Relaxed structures: PtNi2Si3

In PtNi2Si3, one Si atom in 12 (site 1 of 3) was replaced by Al, Sn or Bi. All runs used one cell of 24 atoms, in which the atoms and the lattice relaxed.

PtNi2Si3 (R3m), relaxed in PBEsol:
{"group": "R3m", "cell": {"a": 3.704, "c": 20.44}, "sites": [["Ni", "3a", 0, 0, 0.0085], ["Ni", "3a", 0, 0, 0.4873], ["Pt", "3a", 0, 0, 0.8863], ["Si", "3a", 0, 0, 0.1223], ["Si", "3a", 0, 0, 0.378], ["Si", "3a", 0, 0, 0.6176]]}

PtNi2Si3 (R3m), relaxed in r2SCAN+SOC:
{"group": "R3m", "cell": {"a": 3.705, "c": 20.538}, "sites": [["Ni", "3a", 0, 0, 0.0084], ["Ni", "3a", 0, 0, 0.4872], ["Pt", "3a", 0, 0, 0.8867], ["Si", "3a", 0, 0, 0.1212], ["Si", "3a", 0, 0, 0.3784], ["Si", "3a", 0, 0, 0.6182]]}

PtNi2Si3 (R3m), relaxed in HSE06:
{"group": "R3m", "cell": {"a": 3.677, "c": 20.729}, "sites": [["Ni", "3a", 0, 0, 0.0087], ["Ni", "3a", 0, 0, 0.4865], ["Pt", "3a", 0, 0, 0.8876], ["Si", "3a", 0, 0, 0.1207], ["Si", "3a", 0, 0, 0.3784], ["Si", "3a", 0, 0, 0.6181]]}

PtNi2Si3 (R3m), relaxed in HISS:
{"group": "R3m", "cell": {"a": 3.655, "c": 20.677}, "sites": [["Ni", "3a", 0, 0, 0.5139], ["Ni", "3a", 0, 0, 0.9913], ["Pt", "3a", 0, 0, 0.1124], ["Si", "3a", 0, 0, 0.3812], ["Si", "3a", 0, 0, 0.6216], ["Si", "3a", 0, 0, 0.8797]]}

Al substituting for Si (site 1 of 3) in PtNi2Si3 (R3m), 1 in 12, relaxed in r2SCAN:
{"group": "R3m", "cell": {"a": 7.442, "c": 20.492}, "sites": [["Al", "3a", 0, 0, 0.3825], ["Ni", "3a", 0, 0, 0.5074], ["Ni", "3a", 0, 0, 0.9928], ["Ni", "9b", 0.1676, 0.3351, 0.8484], ["Ni", "9b", 0.171, 0.342, 0.324], ["Pt", "3a", 0, 0, 0.1148], ["Pt", "9b", 0.1752, 0.3504, 0.4473], ["Si", "3a", 0, 0, 0.6172], ["Si", "3a", 0, 0, 0.8806], ["Si", "9b", 0.1676, 0.3353, 0.9573], ["Si", "9b", 0.1679, 0.3357, 0.7138], ["Si", "9b", 0.1686, 0.3372, 0.2108]]}

Al substituting for Si (site 1 of 3) in PtNi2Si3 (R3m), 1 in 12, relaxed in PBEsol:
{"group": "R3m", "cell": {"a": 7.446, "c": 20.355}, "sites": [["Al", "3a", 0, 0, 0.3828], ["Ni", "3a", 0, 0, 0.5069], ["Ni", "3a", 0, 0, 0.9926], ["Ni", "9b", 0.1678, 0.3356, 0.8483], ["Ni", "9b", 0.171, 0.342, 0.324], ["Pt", "3a", 0, 0, 0.1151], ["Pt", "9b", 0.1754, 0.3507, 0.4479], ["Si", "3a", 0, 0, 0.6176], ["Si", "3a", 0, 0, 0.879], ["Si", "9b", 0.1677, 0.3354, 0.9576], ["Si", "9b", 0.168, 0.3359, 0.7147], ["Si", "9b", 0.1688, 0.3376, 0.2095]]}

Al substituting for Si (site 1 of 3) in PtNi2Si3 (R3m), 1 in 12, relaxed in r2SCAN+SOC:
{"group": "R3m", "cell": {"a": 7.447, "c": 20.451}, "sites": [["Al", "3a", 0, 0, 0.8825], ["Ni", "3a", 0, 0, 0.0073], ["Ni", "3a", 0, 0, 0.4928], ["Ni", "9b", 0.1676, 0.3352, 0.3482], ["Ni", "9b", 0.171, 0.3419, 0.8241], ["Pt", "3a", 0, 0, 0.6149], ["Pt", "9b", 0.1751, 0.3502, 0.9474], ["Si", "3a", 0, 0, 0.1173], ["Si", "3a", 0, 0, 0.3802], ["Si", "9b", 0.1676, 0.3353, 0.4573], ["Si", "9b", 0.1678, 0.3356, 0.2141], ["Si", "9b", 0.1686, 0.3373, 0.7106]]}

Al substituting for Si (site 1 of 3) in PtNi2Si3 (R3m), 1 in 12, relaxed in HSE06:
{"group": "R3m", "cell": {"a": 7.396, "c": 20.618}, "sites": [["Al", "3a", 0, 0, 0.1155], ["Ni", "3a", 0, 0, 0.5081], ["Ni", "3a", 0, 0, 0.993], ["Ni", "9b", 0.0038, 0.5019, 0.9839], ["Ni", "9b", 0.0085, 0.5042, 0.5096], ["Pt", "3a", 0, 0, 0.3863], ["Pt", "9b", 0.023, 0.5115, 0.3864], ["Si", "3a", 0, 0, 0.6198], ["Si", "3a", 0, 0, 0.8831], ["Si", "9b", 0.0017, 0.5008, 0.8759], ["Si", "9b", 0.0038, 0.5019, 0.1198], ["Si", "9b", 0.0053, 0.5026, 0.6224]]}

Al substituting for Si (site 1 of 3) in PtNi2Si3 (R3m), 1 in 12, relaxed in HISS:
{"group": "R3m", "cell": {"a": 7.353, "c": 20.574}, "sites": [["Al", "3a", 0, 0, 0.885], ["Ni", "3a", 0, 0, 0.0068], ["Ni", "3a", 0, 0, 0.4916], ["Ni", "9b", 0.1691, 0.3382, 0.3498], ["Ni", "9b", 0.1708, 0.3416, 0.8238], ["Pt", "3a", 0, 0, 0.6134], ["Pt", "9b", 0.1795, 0.359, 0.9469], ["Si", "3a", 0, 0, 0.1167], ["Si", "3a", 0, 0, 0.3803], ["Si", "9b", 0.1674, 0.3348, 0.4575], ["Si", "9b", 0.1687, 0.3374, 0.2127], ["Si", "9b", 0.1696, 0.3391, 0.7114]]}

Sn substituting for Si (site 1 of 3) in PtNi2Si3 (R3m), 1 in 12, relaxed in r2SCAN:
{"group": "R3m", "cell": {"a": 7.454, "c": 20.865}, "sites": [["Ni", "3a", 0, 0, 0.0089], ["Ni", "3a", 0, 0, 0.4892], ["Ni", "9b", 0.1725, 0.345, 0.8244], ["Ni", "9b", 0.1727, 0.3453, 0.3493], ["Pt", "3a", 0, 0, 0.6102], ["Pt", "9b", 0.1856, 0.3713, 0.9484], ["Si", "3a", 0, 0, 0.1171], ["Si", "3a", 0, 0, 0.3761], ["Si", "9b", 0.0009, 0.5004, 0.1219], ["Si", "9b", 0.1688, 0.3375, 0.2133], ["Si", "9b", 0.1691, 0.3382, 0.7136], ["Sn", "3a", 0, 0, 0.886]]}

Sn substituting for Si (site 1 of 3) in PtNi2Si3 (R3m), 1 in 12, relaxed in PBEsol:
{"group": "R3m", "cell": {"a": 7.457, "c": 20.703}, "sites": [["Ni", "3a", 0, 0, 0.5081], ["Ni", "3a", 0, 0, 0.9899], ["Ni", "9b", 0.1722, 0.3444, 0.8492], ["Ni", "9b", 0.1727, 0.3454, 0.3242], ["Pt", "3a", 0, 0, 0.1115], ["Pt", "9b", 0.1846, 0.3691, 0.4489], ["Si", "3a", 0, 0, 0.6171], ["Si", "3a", 0, 0, 0.8756], ["Si", "9b", 0.0012, 0.5006, 0.6225], ["Si", "9b", 0.1687, 0.3373, 0.7143], ["Si", "9b", 0.1694, 0.3388, 0.2118], ["Sn", "3a", 0, 0, 0.3852]]}

Sn substituting for Si (site 1 of 3) in PtNi2Si3 (R3m), 1 in 12, relaxed in r2SCAN+SOC:
{"group": "R3m", "cell": {"a": 7.457, "c": 20.834}, "sites": [["Ni", "3a", 0, 0, 0.0088], ["Ni", "3a", 0, 0, 0.4893], ["Ni", "9b", 0.1725, 0.3451, 0.8245], ["Ni", "9b", 0.1726, 0.3452, 0.3491], ["Pt", "3a", 0, 0, 0.6104], ["Pt", "9b", 0.1854, 0.3709, 0.9485], ["Si", "3a", 0, 0, 0.1171], ["Si", "3a", 0, 0, 0.3759], ["Si", "9b", 0.0008, 0.5004, 0.1219], ["Si", "9b", 0.1687, 0.3374, 0.2136], ["Si", "9b", 0.1691, 0.3382, 0.7134], ["Sn", "3a", 0, 0, 0.8859]]}

Sn substituting for Si (site 1 of 3) in PtNi2Si3 (R3m), 1 in 12, relaxed in HSE06:
{"group": "R3m", "cell": {"a": 7.4, "c": 21.031}, "sites": [["Ni", "3a", 0, 0, 0.0084], ["Ni", "3a", 0, 0, 0.4884], ["Ni", "9b", 0.1722, 0.3444, 0.8243], ["Ni", "9b", 0.1738, 0.3475, 0.3502], ["Pt", "3a", 0, 0, 0.6091], ["Pt", "9b", 0.1891, 0.3782, 0.9478], ["Si", "3a", 0, 0, 0.1167], ["Si", "3a", 0, 0, 0.376], ["Si", "9b", 0.0008, 0.5004, 0.122], ["Si", "9b", 0.1697, 0.3394, 0.7141], ["Si", "9b", 0.1697, 0.3395, 0.2129], ["Sn", "3a", 0, 0, 0.8876]]}

Sn substituting for Si (site 1 of 3) in PtNi2Si3 (R3m), 1 in 12, relaxed in HISS:
{"group": "R3m", "cell": {"a": 7.355, "c": 20.982}, "sites": [["Ni", "3a", 0, 0, 0.0084], ["Ni", "3a", 0, 0, 0.4882], ["Ni", "9b", 0.1719, 0.3438, 0.8244], ["Ni", "9b", 0.1742, 0.3484, 0.3506], ["Pt", "3a", 0, 0, 0.6088], ["Pt", "9b", 0.1904, 0.3808, 0.9476], ["Si", "3a", 0, 0, 0.1167], ["Si", "3a", 0, 0, 0.3761], ["Si", "9b", 0.0008, 0.5004, 0.122], ["Si", "9b", 0.1698, 0.3395, 0.7146], ["Si", "9b", 0.17, 0.3401, 0.2119], ["Sn", "3a", 0, 0, 0.8881]]}

Bi substituting for Si (site 1 of 3) in PtNi2Si3 (R3m), 1 in 12, relaxed in r2SCAN:
{"group": "R3m", "cell": {"a": 7.434, "c": 21.35}, "sites": [["Bi", "3a", 0, 0, 0.8907], ["Ni", "3a", 0, 0, 0.0119], ["Ni", "3a", 0, 0, 0.4863], ["Ni", "9b", 0.173, 0.3461, 0.8247], ["Ni", "9b", 0.1755, 0.351, 0.3494], ["Pt", "3a", 0, 0, 0.6061], ["Pt", "9b", 0.1944, 0.3889, 0.9476], ["Si", "3a", 0, 0, 0.1172], ["Si", "3a", 0, 0, 0.3746], ["Si", "9b", 0.0015, 0.5007, 0.1197], ["Si", "9b", 0.1679, 0.3359, 0.7167], ["Si", "9b", 0.17, 0.3401, 0.213]]}

Bi substituting for Si (site 1 of 3) in PtNi2Si3 (R3m), 1 in 12, relaxed in PBEsol:
{"group": "R3m", "cell": {"a": 7.44, "c": 21.134}, "sites": [["Bi", "3a", 0, 0, 0.6112], ["Ni", "3a", 0, 0, 0.0122], ["Ni", "3a", 0, 0, 0.4898], ["Ni", "9b", 0.0143, 0.5071, 0.0089], ["Ni", "9b", 0.0158, 0.5079, 0.4839], ["Pt", "3a", 0, 0, 0.8917], ["Pt", "9b", 0.0517, 0.5259, 0.8849], ["Si", "3a", 0, 0, 0.1252], ["Si", "3a", 0, 0, 0.3833], ["Si", "9b", 0.004, 0.502, 0.119], ["Si", "9b", 0.0064, 0.5032, 0.6194], ["Si", "9b", 0.1677, 0.3354, 0.7128]]}

Bi substituting for Si (site 1 of 3) in PtNi2Si3 (R3m), 1 in 12, relaxed in r2SCAN+SOC:
{"group": "R3m", "cell": {"a": 7.429, "c": 21.366}, "sites": [["Bi", "3a", 0, 0, 0.3914], ["Ni", "3a", 0, 0, 0.5121], ["Ni", "3a", 0, 0, 0.9863], ["Ni", "9b", 0.1727, 0.3455, 0.3248], ["Ni", "9b", 0.1756, 0.3512, 0.8492], ["Pt", "3a", 0, 0, 0.106], ["Pt", "9b", 0.195, 0.39, 0.4474], ["Si", "3a", 0, 0, 0.6174], ["Si", "3a", 0, 0, 0.8743], ["Si", "9b", 0.0015, 0.5007, 0.6194], ["Si", "9b", 0.1677, 0.3354, 0.2169], ["Si", "9b", 0.1702, 0.3403, 0.7131]]}

Bi substituting for Si (site 1 of 3) in PtNi2Si3 (R3m), 1 in 12, relaxed in HSE06:
{"group": "R3m", "cell": {"a": 7.378, "c": 21.502}, "sites": [["Bi", "3a", 0, 0, 0.3915], ["Ni", "3a", 0, 0, 0.5116], ["Ni", "3a", 0, 0, 0.9863], ["Ni", "9b", 0.1726, 0.3451, 0.3247], ["Ni", "9b", 0.1757, 0.3514, 0.85], ["Pt", "3a", 0, 0, 0.1056], ["Pt", "9b", 0.1958, 0.3916, 0.447], ["Si", "3a", 0, 0, 0.617], ["Si", "3a", 0, 0, 0.8747], ["Si", "9b", 0.0016, 0.5008, 0.6196], ["Si", "9b", 0.1681, 0.3362, 0.2171], ["Si", "9b", 0.1708, 0.3416, 0.7129]]}

Bi substituting for Si (site 1 of 3) in PtNi2Si3 (R3m), 1 in 12, relaxed in HISS:
{"group": "R3m", "cell": {"a": 7.33, "c": 21.461}, "sites": [["Bi", "3a", 0, 0, 0.108], ["Ni", "3a", 0, 0, 0.514], ["Ni", "3a", 0, 0, 0.9881], ["Ni", "9b", 0.0106, 0.5053, 0.5085], ["Ni", "9b", 0.0188, 0.5094, 0.9831], ["Pt", "3a", 0, 0, 0.3949], ["Pt", "9b", 0.06, 0.53, 0.3866], ["Si", "3a", 0, 0, 0.6252], ["Si", "3a", 0, 0, 0.8828], ["Si", "9b", 0.0025, 0.5013, 0.6155], ["Si", "9b", 0.0088, 0.5044, 0.1215], ["Si", "9b", 0.1676, 0.3352, 0.2138]]}
